Relaxed structures: Co2Hf3Si4

Films of Co2Hf3Si4 with (110) faces were cut to different thicknesses. Each has the bulk's composition, and bare surfaces. Indices refer to the conventional cell of the ordered crystal (C2/m). The in-plane lattice was held at the bulk's, and all atoms relaxed.

The (110) surface of Co2Hf3Si4 (C2/m), 3.6 Å film, relaxed in r2SCAN:
9
Lattice="7.4253 0.008 0 -1.5518 5.0413 0 0 0 15.671" pbc="T T F"
Hf 4.603 0.453 6.66
Si -0.28 1.169 6.694
Co 1.933 0.796 6.996
Si 3.107 2.847 7.278
Hf 5.872 3.564 7.836
Si 1.212 4.273 8.393
Co 3.937 1.283 8.675
Si 6.151 0.91 8.977
Hf 1.267 1.626 9.011

The (110) surface of Co2Hf3Si4 (C2/m), 3.6 Å film, relaxed in PBEsol:
9
Lattice="7.4048 0.0006 0 -1.5525 5.0126 0 0 0 15.671" pbc="T T F"
Hf 4.587 0.462 6.666
Si -0.274 1.183 6.706
Co 1.935 0.795 6.977
Si 3.115 2.84 7.299
Hf 5.852 3.537 7.836
Si 1.184 4.232 8.372
Co 3.917 1.266 8.694
Si 6.126 0.877 8.965
Hf 1.265 1.598 9.005

The (110) surface of Co2Hf3Si4 (C2/m), 7.1 Å film, relaxed in r2SCAN:
18
Lattice="7.4253 0.008 0 -1.5518 5.0413 0 0 0 19.2238" pbc="T T F"
Hf 4.633 0.446 6.683
Si -0.22 1.262 6.774
Co 2.029 0.936 6.961
Si 3.178 2.854 7.313
Hf 5.862 3.664 7.935
Si 1.135 4.243 8.069
Si 6.02 1.002 8.846
Co 3.774 1.272 8.937
Hf 1.15 1.7 9.219
Hf 3.167 3.934 10.004
Co 0.543 4.363 10.287
Si 5.722 4.641 10.378
Si 3.182 1.392 11.155
Hf 5.88 1.978 11.289
Si 1.139 2.781 11.911
Co 2.287 4.699 12.263
Hf 1.236 0.148 12.541
Si 4.537 4.373 12.45

The (110) surface of Co2Hf3Si4 (C2/m), 7.1 Å film, relaxed in PBEsol:
18
Lattice="7.4048 0.0006 0 -1.5525 5.0126 0 0 0 19.2238" pbc="T T F"
Hf 4.619 0.458 6.69
Si -0.214 1.282 6.783
Co 2.021 0.943 6.974
Si 3.186 2.852 7.314
Hf 5.842 3.644 7.931
Si 1.129 4.212 8.071
Si 6.002 1 8.848
Co 3.766 1.288 8.944
Hf 1.146 1.685 9.227
Hf 3.153 3.912 9.997
Co 0.533 4.309 10.28
Si 5.702 4.597 10.376
Si 3.17 1.384 11.152
Hf 5.863 1.953 11.293
Si 1.113 2.745 11.909
Co 2.278 4.653 12.25
Si 4.513 4.314 12.441
Hf 1.232 0.125 12.534

The (110) surface of Co2Hf3Si4 (C2/m), 10.7 Å film, relaxed in r2SCAN:
27
Lattice="7.4253 0.008 0 -1.5518 5.0413 0 0 0 22.7765" pbc="T T F"
Hf 4.65 0.425 6.674
Si -0.218 1.242 6.774
Co 2.037 0.91 6.932
Si 3.184 2.83 7.302
Hf 5.872 3.662 7.983
Si 1.14 4.225 8.053
Si 6.013 0.996 8.874
Co 3.783 1.241 8.918
Hf 1.139 1.706 9.161
Hf 3.192 3.889 10.002
Co 0.582 4.43 10.259
Si 5.775 4.693 10.421
Si 3.143 1.319 11.078
Hf 5.87 2.079 11.388
Si 1.172 2.83 11.698
Si 4.414 4.505 12.355
Co 2.181 4.761 12.518
Hf 1.123 0.261 12.775
Hf 3.176 2.444 13.615
Co 0.532 2.908 13.859
Si 5.727 3.161 13.903
Si 1.623 4.966 14.723
Hf 5.869 0.495 14.793
Si 1.131 1.319 15.474
Co 2.278 3.239 15.844
Si 4.534 2.907 16.002
Hf -0.334 3.725 16.103

The (110) surface of Co2Hf3Si4 (C2/m), 10.7 Å film, relaxed in PBEsol:
27
Lattice="7.4048 0.0006 0 -1.5525 5.0126 0 0 0 22.7765" pbc="T T F"
Hf 4.641 0.437 6.682
Si -0.212 1.272 6.788
Co 2.031 0.921 6.941
Si 3.194 2.829 7.31
Hf 5.853 3.644 7.99
Si 1.138 4.199 8.052
Si 5.996 0.996 8.88
Co 3.773 1.249 8.925
Hf 1.138 1.697 9.169
Hf 3.182 3.866 10.003
Co 0.577 4.396 10.251
Si 5.759 4.661 10.425
Si 3.137 1.309 11.078
Hf 5.852 2.06 11.388
Si 1.162 2.811 11.699
Si 4.392 4.472 12.351
Co 2.17 4.736 12.525
Hf 1.118 0.254 12.774
Hf 3.161 2.423 13.607
Co 0.527 2.871 13.852
Si 5.708 3.124 13.897
Si 1.609 4.934 14.724
Hf 5.851 0.477 14.786
Si 1.105 1.291 15.466
Co 2.268 3.199 15.836
Si 4.512 2.848 15.989
Hf -0.342 3.683 16.095

The (110) surface of Co2Hf3Si4 (C2/m), 14.2 Å film, relaxed in r2SCAN:
36
Lattice="7.4253 0.008 0 -1.5518 5.0413 0 0 0 26.3293" pbc="T T F"
Hf 4.643 0.418 6.668
Si -0.226 1.235 6.772
Co 2.029 0.902 6.93
Si 3.177 2.822 7.302
Hf 5.866 3.656 7.972
Si 1.136 4.218 8.051
Si 6.002 0.994 8.873
Co 3.774 1.227 8.907
Hf 1.131 1.699 9.164
Hf 3.19 3.88 10.006
Co 0.571 4.421 10.258
Si 5.753 4.68 10.413
Si 3.149 1.311 11.067
Hf 5.872 2.076 11.401
Si 1.177 2.821 11.692
Si 4.411 4.516 12.392
Co 2.195 4.748 12.497
Hf 1.106 0.263 12.726
Hf 3.207 2.4 13.603
Co 0.567 2.957 13.832
Si 5.777 3.198 13.937
Si 1.585 4.885 14.637
Hf 5.867 0.596 14.928
Si 1.164 1.353 15.262
Si 4.434 3.033 15.917
Co 2.191 3.284 16.072
Hf -0.428 3.825 16.323
Hf 3.183 0.965 17.166
Co 0.54 1.437 17.422
Si 5.737 1.678 17.456
Si 1.626 3.487 18.278
Hf 4.321 4.057 18.357
Si -0.415 4.883 19.027
Co 2.285 1.762 19.4
Si 4.54 1.429 19.557
Hf -0.329 2.246 19.661

The (110) surface of Co2Hf3Si4 (C2/m), 14.2 Å film, relaxed in PBEsol:
36
Lattice="7.4048 0.0006 0 -1.5525 5.0126 0 0 0 26.3293" pbc="T T F"
Hf 4.637 0.44 6.678
Si -0.218 1.272 6.79
Co 2.025 0.922 6.941
Si 3.19 2.83 7.312
Hf 5.85 3.646 7.986
Si 1.136 4.202 8.053
Si 5.986 1.003 8.884
Co 3.767 1.244 8.915
Hf 1.131 1.7 9.175
Hf 3.181 3.867 10.009
Co 0.567 4.397 10.253
Si 5.737 4.659 10.421
Si 3.147 1.309 11.069
Hf 5.857 2.068 11.406
Si 1.171 2.808 11.692
Si 4.392 4.488 12.393
Co 2.187 4.729 12.504
Hf 1.105 0.262 12.725
Hf 3.194 2.382 13.604
Co 0.56 2.927 13.826
Si 5.759 3.168 13.936
Si 1.576 4.848 14.637
Hf 5.847 0.576 14.923
Si 1.152 1.335 15.261
Si 4.415 2.998 15.908
Co 2.18 3.259 16.076
Hf -0.434 3.789 16.321
Hf 3.168 0.944 17.155
Co 0.532 1.399 17.414
Si 5.718 1.641 17.446
Si 1.611 3.454 18.276
Hf 4.301 4.01 18.343
Si -0.443 4.826 19.017
Co 2.275 1.722 19.388
Si 4.517 1.372 19.539
Hf -0.338 2.204 19.651
